Relaxed structures: TiSnS4

In TiSnS4, a fraction x of the Sn atoms was replaced by Hf. Every composition used one cell of 12 atoms with 2 of these sites, and the atoms and the lattice relaxed.

Ti2HfSnS8 (P-1), relaxed in r2SCAN+D3(BJ) (VASP):
{"group": "P-1", "cell": {"a": 6.791, "b": 6.803, "c": 7.065, "alpha": 104.99, "beta": 105.12, "gamma": 117.14}, "sites": [["Hf", "1h", 0.5, 0.5, 0.5], ["S", "2i", 0.0323, 0.2749, 0.8265], ["S", "2i", 0.0374, 0.2778, 0.3287], ["S", "2i", 0.4462, 0.197, 0.6591], ["S", "2i", 0.4462, 0.1976, 0.1629], ["Sn", "1e", 0.5, 0.5, 0], ["Ti", "1a", 0, 0, 0], ["Ti", "1b", 0, 0, 0.5]]}

Ti2HfSnS8 (P-1), relaxed in rev-vdW-DF2 (VASP):
{"group": "P-1", "cell": {"a": 6.74, "b": 6.75, "c": 7.071, "alpha": 105.11, "beta": 105.26, "gamma": 116.5}, "sites": [["Hf", "1h", 0.5, 0.5, 0.5], ["S", "2i", 0.0274, 0.275, 0.8252], ["S", "2i", 0.0349, 0.2805, 0.3287], ["S", "2i", 0.4467, 0.1916, 0.6559], ["S", "2i", 0.4468, 0.1924, 0.1637], ["Sn", "1e", 0.5, 0.5, 0], ["Ti", "1a", 0, 0, 0], ["Ti", "1b", 0, 0, 0.5]]}

TiHfS4 (C2/m), relaxed in r2SCAN+D3(BJ) (VASP):
{"group": "C2/m", "cell": {"a": 13.05, "b": 3.519, "c": 6.092, "beta": 117.71}, "sites": [["Hf", "2d", 0, 0.5, 0.5], ["S", "4i", 0.1215, 0.5, 0.2779], ["S", "4i", 0.124, 0, 0.8003], ["Ti", "2a", 0, 0, 0]]}

TiHfS4 (C2/m), relaxed in rev-vdW-DF2 (VASP):
{"group": "C2/m", "cell": {"a": 12.977, "b": 3.509, "c": 6.077, "beta": 117.78}, "sites": [["Hf", "2d", 0, 0.5, 0.5], ["S", "4i", 0.1238, 0.5, 0.2797], ["S", "4i", 0.1266, 0, 0.8033], ["Ti", "2a", 0, 0, 0]]}
